Computed properties of Mn7Sn (I4/mmm)

Mn7Sn was derived from V7Sn (I4/mmm) by replacing V by Mn.

We optimised the atoms and lattice with plane-wave PBEsol, keeping the symmetry. For comparison we relaxed it with the machine-learned potential MACE-MPA-0.

Computing times, on virtual CPUs of a shared AMD EPYC server
Method | k-points | One run
PBEsol | 9×9×9 | 67 s on 1 CPU
r2SCAN | 9×9×9 | 1.9 min on 1 CPU
MACE-MPA-0 | n/a | under 1 s on 1 CPU
One run is the wall time to compute the 8-atom cell from scratch, at fixed geometry with those k-points, plus any analysis of its bands, orbitals and charges, which differs between methods.

The cell's proportions changed by 31% as it relaxed. The formation energy's elemental references include antiferromagnetic fcc Mn. Bulk Mn7Sn was computed with parallel spins. At its relaxed geometry under PBEsol, the lower of two antiparallel starts ends about 15 meV per magnetic atom lower, so the moment, gap and stability given are not the ground state's.

Formation energy (eV/atom): MACE-MPA-0 gives 0.049
Volume per atom (Å³): MACE-MPA-0 gives 12.44
Bulk modulus (GPa): MACE-MPA-0 gives 116

The hybrid HSE06 in a DFT program has no result, as its electronic state failed the program's own checks. The hybrid HISS in a DFT program has no result, as its electronic state failed the program's own checks.

At 0 K, PBEsol finds no imaginary vibration at the zone centre. In PBEsol it is unstable against its elements.

The crystal is tetragonal, I4/mmm (No. 139), with a = 3.699 Å, c = 13.966 Å. Its sites are Mn 2a (0, 0, 0), 4e (0, 0, 0.2551), 8g (0, 1/2, 0.1387); Sn 2b (0, 0, 1/2).